Relaxed structures: Rb2O

Hydrostatic pressure was applied to Rb2O. The atoms and the lattice relaxed at each pressure.

Rb2O (Fm-3m), relaxed in HSE06 (our DFT code):
{"group": "Fm-3m", "cell": {"a": 6.774}, "sites": [["O", "4a", 0, 0, 0], ["Rb", "8c", 0.25, 0.25, 0.25]]}

Rb2O (Fm-3m), relaxed in WC (ABINIT):
{"group": "Fm-3m", "cell": {"a": 6.691}, "sites": [["O", "4a", 0, 0, 0], ["Rb", "8c", 0.25, 0.25, 0.25]]}

Rb2O (Fm-3m), relaxed in SCAN (VASP):
{"group": "Fm-3m", "cell": {"a": 6.735}, "sites": [["O", "4a", 0, 0, 0], ["Rb", "8c", 0.25, 0.25, 0.25]]}

Rb2O (Fm-3m), relaxed in optB88-vdW (CP2K):
{"group": "Fm-3m", "cell": {"a": 6.781}, "sites": [["O", "4a", 0, 0, 0], ["Rb", "8c", 0.25, 0.25, 0.25]]}

Rb2O (Fm-3m), at 0.5 GPa, relaxed in HSE06 (our DFT code):
{"group": "Fm-3m", "cell": {"a": 6.733}, "sites": [["O", "4a", 0, 0, 0], ["Rb", "8c", 0.25, 0.25, 0.25]]}

Rb2O (Fm-3m), at 0.5 GPa, relaxed in PBEsol (Quantum ESPRESSO):
{"group": "Fm-3m", "cell": {"a": 6.65}, "sites": [["O", "4a", 0, 0, 0], ["Rb", "8c", 0.25, 0.25, 0.25]]}

Rb2O (Fm-3m), at 0.5 GPa, relaxed in r2SCAN (our DFT code):
{"group": "Fm-3m", "cell": {"a": 6.71}, "sites": [["O", "4a", 0, 0, 0], ["Rb", "8c", 0.25, 0.25, 0.25]]}

Rb2O (Fm-3m), at 0.5 GPa, relaxed in WC (ABINIT):
{"group": "Fm-3m", "cell": {"a": 6.651}, "sites": [["O", "4a", 0, 0, 0], ["Rb", "8c", 0.25, 0.25, 0.25]]}

Rb2O (Fm-3m), at 0.5 GPa, relaxed in SCAN (VASP):
{"group": "Fm-3m", "cell": {"a": 6.697}, "sites": [["O", "4a", 0, 0, 0], ["Rb", "8c", 0.25, 0.25, 0.25]]}

Rb2O (Fm-3m), at 0.5 GPa, relaxed in optB88-vdW (CP2K):
{"group": "Fm-3m", "cell": {"a": 6.742}, "sites": [["O", "4a", 0, 0, 0], ["Rb", "8c", 0.25, 0.25, 0.25]]}

Rb2O (Fm-3m), at 1 GPa, relaxed in HSE06 (our DFT code):
{"group": "Fm-3m", "cell": {"a": 6.696}, "sites": [["O", "4a", 0, 0, 0], ["Rb", "8c", 0.25, 0.25, 0.25]]}

Rb2O (Fm-3m), at 1 GPa, relaxed in PBEsol (Quantum ESPRESSO):
{"group": "Fm-3m", "cell": {"a": 6.613}, "sites": [["O", "4a", 0, 0, 0], ["Rb", "8c", 0.25, 0.25, 0.25]]}

Rb2O (Fm-3m), at 1 GPa, relaxed in r2SCAN (our DFT code):
{"group": "Fm-3m", "cell": {"a": 6.675}, "sites": [["O", "4a", 0, 0, 0], ["Rb", "8c", 0.25, 0.25, 0.25]]}

Rb2O (Fm-3m), at 1 GPa, relaxed in WC (ABINIT):
{"group": "Fm-3m", "cell": {"a": 6.615}, "sites": [["O", "4a", 0, 0, 0], ["Rb", "8c", 0.25, 0.25, 0.25]]}

Rb2O (Fm-3m), at 1 GPa, relaxed in SCAN (VASP):
{"group": "Fm-3m", "cell": {"a": 6.663}, "sites": [["O", "4a", 0, 0, 0], ["Rb", "8c", 0.25, 0.25, 0.25]]}

Rb2O (Fm-3m), at 1 GPa, relaxed in optB88-vdW (CP2K):
{"group": "Fm-3m", "cell": {"a": 6.707}, "sites": [["O", "4a", 0, 0, 0], ["Rb", "8c", 0.25, 0.25, 0.25]]}

Rb2O (Fm-3m), at 1.5 GPa, relaxed in HSE06 (our DFT code):
{"group": "Fm-3m", "cell": {"a": 6.661}, "sites": [["O", "4a", 0, 0, 0], ["Rb", "8c", 0.25, 0.25, 0.25]]}

Rb2O (Fm-3m), at 1.5 GPa, relaxed in PBEsol (Quantum ESPRESSO):
{"group": "Fm-3m", "cell": {"a": 6.58}, "sites": [["O", "4a", 0, 0, 0], ["Rb", "8c", 0.25, 0.25, 0.25]]}

Rb2O (Fm-3m), at 1.5 GPa, relaxed in r2SCAN (our DFT code):
{"group": "Fm-3m", "cell": {"a": 6.642}, "sites": [["O", "4a", 0, 0, 0], ["Rb", "8c", 0.25, 0.25, 0.25]]}

Rb2O (Fm-3m), at 1.5 GPa, relaxed in WC (ABINIT):
{"group": "Fm-3m", "cell": {"a": 6.582}, "sites": [["O", "4a", 0, 0, 0], ["Rb", "8c", 0.25, 0.25, 0.25]]}

Rb2O (Fm-3m), at 1.5 GPa, relaxed in SCAN (VASP):
{"group": "Fm-3m", "cell": {"a": 6.631}, "sites": [["O", "4a", 0, 0, 0], ["Rb", "8c", 0.25, 0.25, 0.25]]}

Rb2O (Fm-3m), at 1.5 GPa, relaxed in optB88-vdW (CP2K):
{"group": "Fm-3m", "cell": {"a": 6.674}, "sites": [["O", "4a", 0, 0, 0], ["Rb", "8c", 0.25, 0.25, 0.25]]}

Rb2O (Fm-3m), at 2 GPa, relaxed in HSE06 (our DFT code):
{"group": "Fm-3m", "cell": {"a": 6.629}, "sites": [["O", "4a", 0, 0, 0], ["Rb", "8c", 0.25, 0.25, 0.25]]}

Rb2O (Fm-3m), at 2 GPa, relaxed in PBEsol (Quantum ESPRESSO):
{"group": "Fm-3m", "cell": {"a": 6.549}, "sites": [["O", "4a", 0, 0, 0], ["Rb", "8c", 0.25, 0.25, 0.25]]}

Rb2O (Fm-3m), at 2 GPa, relaxed in r2SCAN (our DFT code):
{"group": "Fm-3m", "cell": {"a": 6.611}, "sites": [["O", "4a", 0, 0, 0], ["Rb", "8c", 0.25, 0.25, 0.25]]}

Rb2O (Fm-3m), at 2 GPa, relaxed in WC (ABINIT):
{"group": "Fm-3m", "cell": {"a": 6.55}, "sites": [["O", "4a", 0, 0, 0], ["Rb", "8c", 0.25, 0.25, 0.25]]}

Rb2O (Fm-3m), at 2 GPa, relaxed in SCAN (VASP):
{"group": "Fm-3m", "cell": {"a": 6.601}, "sites": [["O", "4a", 0, 0, 0], ["Rb", "8c", 0.25, 0.25, 0.25]]}

Rb2O (Fm-3m), at 2 GPa, relaxed in optB88-vdW (CP2K):
{"group": "Fm-3m", "cell": {"a": 6.643}, "sites": [["O", "4a", 0, 0, 0], ["Rb", "8c", 0.25, 0.25, 0.25]]}
